Orthorhombic SbGa2NAs2 from first principles

This crystal was derived from InGa2NAs2 (Imm2; itself made from GaAs by substitution) by replacing In by Sb.

We optimised the atoms and lattice with plane-wave r2SCAN in VASP, keeping the symmetry. For comparison we relaxed it with the machine-learned potential MACE-MPA-0.

Computing times, on virtual CPUs of a shared Intel Xeon server
Method | k-points | One run
r2SCAN (VASP) | 10×10×10 | 5.4 min on 2 CPUs
r2SCAN+D3(BJ) (VASP) | 10×10×10 | 8.1 min on 2 CPUs
mBEEF (VASP) | 10×10×10 | 3.9 min on 4 CPUs
HSE06 (VASP) | 6×6×6 | 34 min on 16 CPUs
MACE-MPA-0 | n/a | under 1 s on 1 CPU
One run is the wall time to compute the 6-atom cell from scratch, at fixed geometry with those k-points, plus any analysis of its bands, orbitals and charges, which differs between methods.

A machine-learned potential finds that this structure, once disturbed, distorts and gains at least 56 meV per atom. The density of states is a broadened average over interpolated bands, and can be 20% or more from the value at the Fermi level itself.

Formation energy (eV/atom): r2SCAN gives 0.053, MACE-MPA-0 gives 0.042
Volume per atom (Å³): r2SCAN gives 20.82, MACE-MPA-0 gives 21.48
Density of states at E_F (states/eV per atom): r2SCAN gives 0.29

It has no band gap in r2SCAN.

At 0 K, MACE-MPA-0 finds it unstable, with imaginary vibration at the zone centre (down to 32i cm⁻¹). In r2SCAN it is unstable against its elements.

data_SbGa2NAs2
_symmetry_space_group_name_H-M 'Imm2'
_symmetry_Int_Tables_number 44
_cell_length_a 3.697
_cell_length_b 4.118
_cell_length_c 16.409
_cell_angle_alpha 90
_cell_angle_beta 90
_cell_angle_gamma 90
loop_
_atom_site_label
_atom_site_fract_x
_atom_site_fract_y
_atom_site_fract_z
N1 0.5 0 0.2559
Ga1 0 0 0.9946
Ga2 0 0 0.3172
As1 0 0.5 0.4031
As2 0 0.5 0.0786
Sb1 0 0 0.7006